Relaxed structures: LiHP2O6

In LiHP2O6, every Li atom was replaced by Na, Cu or Ag. Each began in the structure of LiHP2O6, and the atoms and the lattice relaxed within its symmetry.

LiHP2O6 (R32), unstable to distortion according to a learned potential, relaxed in PBEsol (VASP):
{"group": "R32", "cell": {"a": 4.446, "c": 11.817}, "sites": [["H", "3b", 0, 0, 0.5], ["Li", "3a", 0, 0, 0], ["O", "9d", 0, 0.6112, 0], ["O", "9e", 0, 0.3563, 0.5], ["P", "6c", 0, 0, 0.2528]]}
